Relaxed structures: Ge6SSeTe4

One point defect at a time was put into Ge6SSeTe4: Ge vacancy (next to 1 S and 5 Te); Te vacancy (site 1 of 4). The perfect cell has 24 atoms. Its lattice was held, and the atoms relaxed.

Ge6SSeTe4 (P1), relaxed in r2SCAN:
24
Lattice="2.3739 -4.0871 -6.6084 -2.3763 -4.084 6.6057 -9.2295 -2.0474 -6.9314" pbc="T T T"
Ge -4.301 -6.131 -10.153
Te -6.544 -6.13 -8.487
Ge -5.522 -8.175 -6.89
Ge -1.708 -6.142 -6.94
Ge -5.521 -4.089 -6.888
Te -7.666 -8.173 -5.156
Te -7.665 -4.087 -5.155
Te -3.826 -6.131 -5.044
Te -0.056 -4.083 -4.999
Te -3.825 -2.045 -5.042
Ge -6.676 -6.13 -3.546
Ge -2.955 -8.173 -3.317
Ge 0.869 -6.128 -3.32
Ge -2.954 -4.088 -3.315
Ge 0.871 -2.043 -3.319
Te -8.919 -6.129 -1.88
S -4.809 -8.172 -1.712
S -4.808 -4.087 -1.71
Se -1.086 -6.129 -1.622
Se -1.085 -2.043 -1.62
Ge -4.083 -6.14 -0.333
Ge -0.25 -8.172 -0.166
Ge -0.249 -4.087 -0.165
Te -2.431 -4.081 1.608

A neutral Ge vacancy (next to 1 S and 5 Te) in Ge6SSeTe4 (P1), 24-atom cell, relaxed in r2SCAN:
23
Lattice="2.3739 -4.0871 -6.6084 -2.3763 -4.084 6.6057 -9.2295 -2.0474 -6.9314" pbc="T T T"
Ge -4.392 -6.183 -10.142
Te -6.57 -6.067 -8.437
S -2.315 -4.14 -8.286
Ge -5.647 -8.13 -6.902
Te -7.761 -8.151 -5.154
Te -7.757 -4.067 -5.167
Te -3.903 -6.133 -5.05
Te -0.079 -4.079 -4.997
Ge -6.791 -6.073 -3.584
Ge -10.138 -4.157 -3.525
Ge -2.873 -8.19 -3.403
Ge -3.075 -4.03 -3.344
Ge 0.812 -2.048 -3.328
Te -8.973 -6.14 -1.839
S -4.868 -3.889 -1.799
Se -1.192 -2.042 -1.65
Se -1.111 -6.131 -1.625
Ge -4.086 -2.073 -0.379
Ge -0.323 -8.128 -0.21
Ge -3.847 -6.401 -0.227
Ge -0.3 -4.162 -0.189
Te -6.19 -6.124 1.506
Te -2.36 -4.04 1.689

A neutral Ge vacancy (next to 1 S and 5 Te) in Ge6SSeTe4 (P1), 24-atom cell, relaxed in PBEsol:
23
Lattice="2.3571 -4.0704 -6.612 -2.3567 -4.0615 6.6067 -8.5149 -2.037 -6.7033" pbc="T T T"
Te -6.034 -6.058 -8.262
Ge -1.432 -6.069 -6.913
Ge -5.042 -8.124 -6.693
Te -3.59 -6.08 -4.982
Te -7.155 -4.069 -4.994
Te -0.035 -4.095 -4.958
Te -3.563 -2.043 -4.978
Te -7.193 -8.146 -4.946
Ge -6.145 -6.081 -3.354
Ge -9.447 -4.084 -3.354
Ge -2.623 -8.127 -3.302
Ge -6.097 -2.088 -3.337
Ge 0.909 -2.026 -3.32
Ge -2.704 -4.053 -3.222
S -4.506 -8.158 -1.68
S -4.588 -4.032 -1.666
Te -8.391 -6.151 -1.637
Se -1.136 -6.079 -1.605
Se -1.14 -2.039 -1.615
Ge -3.626 -6.167 -0.253
Ge -0.236 -8.091 -0.158
Ge -0.205 -4.095 -0.153
Te -2.359 -4.04 1.662

A neutral Te vacancy (site 1 of 4) in Ge6SSeTe4 (P1), 24-atom cell, relaxed in r2SCAN:
23
Lattice="2.3739 -4.0871 -6.6084 -2.3763 -4.084 6.6057 -9.2295 -2.0474 -6.9314" pbc="T T T"
Ge -4.166 -5.99 -10.313
Ge -8.071 -4.024 -9.998
Ge -5.688 -7.013 -7.214
Ge -1.504 -5.881 -6.821
Ge -5.66 -4.39 -6.809
Ge 2.064 -4.122 -6.709
Te -7.515 -8.068 -5.381
Te -3.821 -6.326 -5.183
Te -0.162 -4.245 -5.002
Te -7.676 -4.061 -5.019
Te -4.071 -2.131 -4.94
Ge -6.722 -6.161 -3.455
Ge -3.106 -4.234 -3.372
Ge 0.848 -6.118 -3.255
S -4.881 -4.442 -1.883
Te -8.983 -6.381 -1.83
S -4.689 -8.128 -1.659
Se -1.037 -2.049 -1.616
Se -1.24 -6.159 -1.527
Ge -3.998 -6.116 -0.493
Ge -0.209 -4.122 -0.14
Te -2.269 -4.144 1.776
Ge -5.29 -4.235 3.245

A neutral Te vacancy (site 1 of 4) in Ge6SSeTe4 (P1), 24-atom cell, relaxed in PBEsol:
23
Lattice="2.3571 -4.0704 -6.612 -2.3567 -4.0615 6.6067 -8.5149 -2.037 -6.7033" pbc="T T T"
Ge -3.698 -6.061 -10.012
Ge -7.311 -3.973 -9.815
Ge -5.467 -7.053 -7.083
Ge -1.243 -5.871 -6.79
Ge -5.183 -4.388 -6.716
Te -3.55 -6.302 -5.068
Te -7.151 -8.149 -5.046
Te -0.006 -4.174 -4.956
Te -7.172 -4.101 -4.858
Te -3.722 -2.132 -4.889
Ge 0.996 -6.153 -3.265
Ge -2.65 -4.118 -3.262
Ge -5.96 -6.025 -3.205
S -4.589 -4.378 -1.799
S -4.527 -8.097 -1.622
Te -8.334 -6.204 -1.602
Se -1.105 -2.142 -1.649
Se -1.142 -6.149 -1.536
Ge -3.68 -6.15 -0.403
Ge -0.101 -4.045 -0.164
Ge -0.104 -8.049 -0.054
Te -2.281 -4.117 1.748
Ge -4.967 -4.201 3.341
